Co3Pt3Ni2 (Pmm2)

This crystal was derived from Co3Pd3Ni2 (Pmm2; itself made from Pd by substitution) by replacing Pd by Pt.

Structure relaxed by PBEsol in the program VASP. Also run on that structure: LAK (VASP). Relaxed separately: the machine-learned potential PET-OMat-S.

Computing times, on virtual CPUs of a shared Intel Xeon server
Method | k-points | One run
PBEsol (VASP) | 15×11×4 | 3.1 min on 12 CPUs
LAK (VASP) | 15×11×4 | 35 min on 8 CPUs
PET-OMat-S | n/a | under 1 s on 1 CPU
One run is the wall time to compute the 8-atom cell from scratch, at fixed geometry with those k-points, plus any analysis of its bands, orbitals and charges, which differs between methods.

The density of states is a broadened average over interpolated bands, and can be 20% or more from the value at the Fermi level itself. The spins were started parallel, and another order may lie lower.

{"space_group": "Pmm2 (No. 25)", "abc_angstrom": [2.634, 3.583, 10.425], "angles": [90, 90, 90], "sites": [["Co", "1d", 0.5, 0.5, 0.6219], ["Co", "1a", 0, 0, 0.5072], ["Co", "1a", 0, 0, 0.2492], ["Ni", "1a", 0, 0, 0.9945], ["Ni", "1d", 0.5, 0.5, 0.8765], ["Pt", "1a", 0, 0, 0.7497], ["Pt", "1d", 0.5, 0.5, 0.3805], ["Pt", "1d", 0.5, 0.5, 0.1205]]}

At 0 K, PET-OMat-S finds no imaginary vibration in a supercell of 64 atoms.

Formation energy (eV/atom): PBEsol gives −0.064, PET-OMat-S gives −0.078
Spin moment per atom (μB): PBEsol gives 0.95, LAK gives 1.12
Volume per atom (Å³): PBEsol gives 12.30, PET-OMat-S gives 12.78
Bulk modulus (GPa): PET-OMat-S gives 168
Density of states at E_F (states/eV per atom): PBEsol gives 1.18, LAK gives 0.82

It has no band gap in PBEsol, and the states at the Fermi level are mainly Co d, Ni d and Pt d.